Trigonal Ba4TaNbO9 from first principles

Ba4TaNbO9 was modelled from Mg4Ta2O9 (P-3c1) by replacing 50% of the Ta by Nb in an ordered pattern, then replacing Mg by Zn, then replacing Zn by Ba.

The geometry is from r2SCAN (VASP, 520 eV cutoff) under symmetry constraints. Single-point runs followed with the hybrid HSE06 (VASP). Values from PBEsol (VASP) and the machine-learned potential MACE-MPA-0 follow a separate relaxation.

Computing times, on virtual CPUs of a shared AMD EPYC server
Method | k-points | One run
r2SCAN (VASP) | 4×4×1 | 8.1 min on 8 CPUs
PBEsol (VASP) | 4×4×1 | 6.2 min on 4 CPUs
TPSS (VASP) | 4×4×1 | 15 min on 6 CPUs
TASK (VASP) | 4×4×1 | 8.5 min on 6 CPUs
DD-r2SCANH (VASP) | 2×2×1 | 9.7 min on 16 CPUs
HSE06 (VASP) | 2×2×1 | 6.8 min on 16 CPUs
MACE-MPA-0 | n/a | 1 s on 1 CPU
One run is the wall time to compute the 30-atom cell from scratch, at fixed geometry with those k-points, plus any analysis of its bands, orbitals and charges, which differs between methods. One run of DD-r2SCANH (VASP) leaves out the run for its permittivity.

A review of the runs doubts the harmonic-mean electron mass from PBEsol (VASP), as the result may have an error that comes from the set-up or the analysis.

The crystal is trigonal, P3c1 (No. 158), with a = 6.198 Å, c = 15.569 Å. Its sites are O 6d (0.2373, 0.0029, 0.2509), 6d (0.2535, 0.2987, 0.4047), 6d (0.2966, 0.2539, 0.0963); Ba 2b (1/3, 2/3, 0.0310), 2c (2/3, 1/3, 0.4658), 2b (1/3, 2/3, 0.2924), 2c (2/3, 1/3, 0.2062); Nb 2a (0, 0, 0.1502); Ta 2a (0, 0, 0.3488). Ba has 6 O at 2.51 to 2.92 Å; Ta has 6 O at 1.93 to 2.11 Å; Nb has 6 O at 1.91 to 2.14 Å.

At 0 K, MACE-MPA-0 finds no imaginary vibration at the zone centre.

Property | r2SCAN | HSE06 | PBEsol | MACE-MPA-0
Band gap (eV) | 4.01 | 5.10 | 3.56 | n/a
Formation energy (eV/atom) | −3.150 | n/a | −2.964 | −2.955
Volume per atom (Å³) | 17.27 | n/a | 16.86 | 18.14
Bulk modulus (GPa) | n/a | n/a | n/a | 66
Harmonic-mean electron mass (m_e) | 1.622 | n/a | 2.478 | n/a
Harmonic-mean hole mass (m_e) | 3.16 | n/a | 2.89 | n/a

In r2SCAN the gap is nearly direct; the valence edge is mainly O p.